Relaxed structures: CdZn2Se3

One point defect at a time was put into CdZn2Se3: Zn vacancy (site 2 of 2); Se vacancy (next to 3 Cd and 1 Zn); Cd vacancy. The perfect cell has 24 atoms. Its lattice was held, and the atoms relaxed.

A neutral Zn vacancy (site 2 of 2) in CdZn2Se3 (P3m1), 24-atom cell, relaxed in PBE (GPAW):
{"group": "P3m1", "cell": {"a": 8.298, "c": 10.245}, "sites": [["Cd", "1c", "2/3", "1/3", 0.3319], ["Cd", "3d", 0.1575, 0.3151, 0.3293], ["Se", "1a", 0, 0, 0.459], ["Se", "1b", "1/3", "2/3", 0.7489], ["Se", "1c", "2/3", "1/3", 0.071], ["Se", "3d", 0.0046, 0.5023, 0.4327], ["Se", "3d", 0.1659, 0.3318, 0.0687], ["Se", "3d", 0.3325, 0.1663, 0.747], ["Zn", "1b", "1/3", "2/3", 0.992], ["Zn", "3d", 0.3352, 0.1676, 0.9859], ["Zn", "3d", 0.5036, 0.0072, 0.6771]]}

A neutral Se vacancy (next to 3 Cd and 1 Zn) in CdZn2Se3 (P3m1), 24-atom cell, relaxed in PBE (GPAW):
{"group": "P3m1", "cell": {"a": 8.298, "c": 10.245}, "sites": [["Cd", "1c", "2/3", "1/3", 0.3407], ["Cd", "3d", 0.1295, 0.259, 0.337], ["Se", "1b", "1/3", "2/3", 0.7538], ["Se", "1c", "2/3", "1/3", 0.0711], ["Se", "3d", 0.0155, 0.5078, 0.4209], ["Se", "3d", 0.1645, 0.329, 0.0711], ["Se", "3d", 0.3383, 0.1691, 0.7446], ["Zn", "1a", 0, 0, 0.72], ["Zn", "1b", "1/3", "2/3", 0.0022], ["Zn", "3d", 0.0096, 0.5048, 0.6608], ["Zn", "3d", 0.3353, 0.1676, 0.9919]]}

A neutral Cd vacancy in CdZn2Se3 (P3m1), 24-atom cell, spin-polarized, relaxed in PBE (GPAW):
{"group": "P3m1", "cell": {"a": 8.298, "c": 10.245}, "sites": [["Cd", "3d", 0.3216, 0.1608, 0.3359], ["Se", "1a", 0, 0, 0.7457], ["Se", "1b", "1/3", "2/3", 0.0788], ["Se", "1c", "2/3", "1/3", 0.4335], ["Se", "3d", 0.0015, 0.5007, 0.7512], ["Se", "3d", 0.183, 0.3659, 0.4264], ["Se", "3d", 0.3334, 0.1667, 0.0716], ["Zn", "1a", 0, 0, 0.992], ["Zn", "1c", "2/3", "1/3", 0.6768], ["Zn", "3d", 0.0094, 0.5047, 0.9971], ["Zn", "3d", 0.1672, 0.3343, 0.6657]]}
